Hexagonal CaRh3SnGe from first principles

This crystal was built from CaRh3GaGe (P-6m2) by replacing Ga by Sn.

How was it computed?
Our DFT code relaxed the cell in PBEsol, with our DFT code's soft PAW datasets, plane waves to 420 eV, Gaussian smearing of 0.1 eV. A copy was also relaxed with the hybrid HSE06 (our DFT code) and the machine-learned potential PET-OMat-S.

Computing times, on virtual CPUs of a shared AMD EPYC server
Method | k-points | One run
PBEsol (our DFT code) | 8×8×10 | 40 s on 1 CPU
r2SCAN (our DFT code) | 8×8×10 | 43 s on 1 CPU
mBEEF (VASP) | 8×8×10 | not given
N12-SX (VASP) | 6×6×8 | not given
HSE06 (our DFT code) | 7×7×8 | 78 s on 6 CPUs
PET-OMat-S | n/a | under 1 s on 1 CPU
PBEsol+DMFT (w2dynamics) | 14×10×10 | not given
One run is the wall time to compute the 6-atom cell from scratch, at fixed geometry with those k-points, plus any analysis of its bands, orbitals and charges, which differs between methods. N12-SX (VASP) takes its exact exchange from every second k-point along each axis. DMFT's k-points and times are for primitive cells, which can have fewer atoms, and one run covers its bands and all the iterations of its loop.

HSE06 tends to make a metal's bands too wide and its moments too large, so a GGA is often nearer to measurement. The density of states is a broadened average over interpolated bands, and can be 20% or more from the value at the Fermi level itself.

Where are the atoms?
The crystal is hexagonal (P-6m2). Its primitive cell in fractional coordinates:
a, b, c = 5.699, 5.699, 3.869 Å; α, β, γ = 90°, 90°, 120°
Ca 0 0 0
Sn 0.3333 0.6667 0
Ge 0.6667 0.3333 0
Rh 0.5069 0.4931 0.5
Rh 0.9861 0.4931 0.5
Rh 0.5069 0.0139 0.5

What is known of its stability?
At 0 K, PBEsol finds a vibration that is very soft or unstable.

What does the calculation predict?
Property | PBEsol | HSE06 | PET-OMat-S
Formation energy (eV/atom) | −0.615 | −0.783 | −0.590
Volume per atom (Å³) | 18.14 | 18.41 | 19.02
Bulk modulus (GPa) | 138 | 136 | 117
Density of states at E_F (states/eV per atom) | 0.35 | 0.32 | n/a
Shear modulus (GPa) | 65 | 65 | 53
Debye temperature from elasticity (K) | 355 | 357 | 323
Highest phonon at Γ (cm⁻¹) | 275 | 271 | 257

It has no band gap in PBEsol, and the states at the Fermi level are mainly Rh d. It has none in N12-SX or HSE06 either. With 10×10×13 k-points in place of 8×8×10, PBEsol gives a density of states at E_F of 0.39 states/eV per atom. Dynamical mean-field theory (PBEsol+DMFT in w2dynamics; U = 4.5 eV and J = 0.67 eV on Rh d) describes the paramagnet at 600 K. Such results depend on U and J. The paramagnet is a Fermi liquid. It has a mass enhancement of 1.1 and no large unscreened d moment.